Relaxed structures: NaBr

Biaxial strain was applied to NaBr in the (110) plane. Positive strain is tensile. The atoms and the rest of the lattice relaxed, so that the only stress is the imposed one.

NaBr (Fm-3m), relaxed in SCAN (GPAW):
{"group": "Fm-3m", "cell": {"a": 5.927}, "sites": [["Br", "4b", 0, 0, 0.5], ["Na", "4a", 0, 0, 0]]}

NaBr (Fm-3m), -0.5% biaxial strain in the (110) plane, relaxed in r2SCAN (VASP):
{"group": "Immm", "cell": {"a": 4.173, "b": 4.208, "c": 5.902}, "sites": [["Br", "2c", 0, 0, 0.5], ["Na", "2a", 0, 0, 0]]}

NaBr (Fm-3m), -0.5% biaxial strain in the (110) plane, relaxed in PBEsol (Quantum ESPRESSO):
{"group": "Immm", "cell": {"a": 4.175, "b": 4.212, "c": 5.904}, "sites": [["Br", "2c", 0, 0, 0.5], ["Na", "2a", 0, 0, 0]]}

NaBr (Fm-3m), -0.5% biaxial strain in the (110) plane, relaxed in SCAN (GPAW):
{"group": "Immm", "cell": {"a": 4.17, "b": 4.206, "c": 5.897}, "sites": [["Br", "2c", 0, 0, 0.5], ["Na", "2a", 0, 0, 0]]}

NaBr (Fm-3m), -0.5% biaxial strain in the (110) plane, relaxed in LDA (CP2K):
{"group": "Immm", "cell": {"a": 4.095, "b": 4.131, "c": 5.791}, "sites": [["Br", "2c", 0, 0, 0.5], ["Na", "2a", 0, 0, 0]]}

NaBr (Fm-3m), -1% biaxial strain in the (110) plane, relaxed in r2SCAN (VASP):
{"group": "Immm", "cell": {"a": 4.152, "b": 4.222, "c": 5.872}, "sites": [["Br", "2c", 0, 0, 0.5], ["Na", "2a", 0, 0, 0]]}

NaBr (Fm-3m), -1% biaxial strain in the (110) plane, relaxed in PBEsol (Quantum ESPRESSO):
{"group": "Immm", "cell": {"a": 4.154, "b": 4.228, "c": 5.874}, "sites": [["Br", "2c", 0, 0, 0.5], ["Na", "2a", 0, 0, 0]]}

NaBr (Fm-3m), -1% biaxial strain in the (110) plane, relaxed in SCAN (GPAW):
{"group": "Immm", "cell": {"a": 4.149, "b": 4.222, "c": 5.868}, "sites": [["Br", "2c", 0, 0, 0.5], ["Na", "2a", 0, 0, 0]]}

NaBr (Fm-3m), -1% biaxial strain in the (110) plane, relaxed in LDA (CP2K):
{"group": "Immm", "cell": {"a": 4.074, "b": 4.146, "c": 5.761}, "sites": [["Br", "2c", 0, 0, 0.5], ["Na", "2a", 0, 0, 0]]}

NaBr (Fm-3m), -1.5% biaxial strain in the (110) plane, relaxed in r2SCAN (VASP) (doubtful):
{"group": "Immm", "cell": {"a": 4.131, "b": 4.231, "c": 5.843}, "sites": [["Br", "2c", 0, 0, 0.5], ["Na", "2a", 0, 0, 0]]}

NaBr (Fm-3m), -1.5% biaxial strain in the (110) plane, relaxed in PBEsol (Quantum ESPRESSO):
{"group": "Immm", "cell": {"a": 4.133, "b": 4.246, "c": 5.845}, "sites": [["Br", "2c", 0, 0, 0.5], ["Na", "2a", 0, 0, 0]]}

NaBr (Fm-3m), -1.5% biaxial strain in the (110) plane, relaxed in SCAN (GPAW):
{"group": "Immm", "cell": {"a": 4.128, "b": 4.238, "c": 5.838}, "sites": [["Br", "2c", 0, 0, 0.5], ["Na", "2a", 0, 0, 0]]}

NaBr (Fm-3m), -1.5% biaxial strain in the (110) plane, relaxed in LDA (CP2K):
{"group": "Immm", "cell": {"a": 4.053, "b": 4.162, "c": 5.732}, "sites": [["Br", "2c", 0, 0, 0.5], ["Na", "2a", 0, 0, 0]]}

NaBr (Fm-3m), -1.5% biaxial strain in the (110) plane, other dimensions held, relaxed in r2SCAN (VASP):
{"group": "Immm", "cell": {"a": 4.131, "b": 4.194, "c": 5.843}, "sites": [["Br", "2c", 0, 0, 0.5], ["Na", "2a", 0, 0, 0]]}

NaBr (Fm-3m), -1.5% biaxial strain in the (110) plane, other dimensions held, relaxed in PBEsol (Quantum ESPRESSO):
{"group": "Immm", "cell": {"a": 4.133, "b": 4.196, "c": 5.845}, "sites": [["Br", "2c", 0, 0, 0.5], ["Na", "2a", 0, 0, 0]]}

NaBr (Fm-3m), -1.5% biaxial strain in the (110) plane, other dimensions held, relaxed in SCAN (GPAW):
{"group": "Immm", "cell": {"a": 4.128, "b": 4.191, "c": 5.838}, "sites": [["Br", "2c", 0, 0, 0.5], ["Na", "2a", 0, 0, 0]]}

NaBr (Fm-3m), -1.5% biaxial strain in the (110) plane, other dimensions held, relaxed in LDA (CP2K):
{"group": "Immm", "cell": {"a": 4.053, "b": 4.115, "c": 5.732}, "sites": [["Br", "2c", 0, 0, 0.5], ["Na", "2a", 0, 0, 0]]}
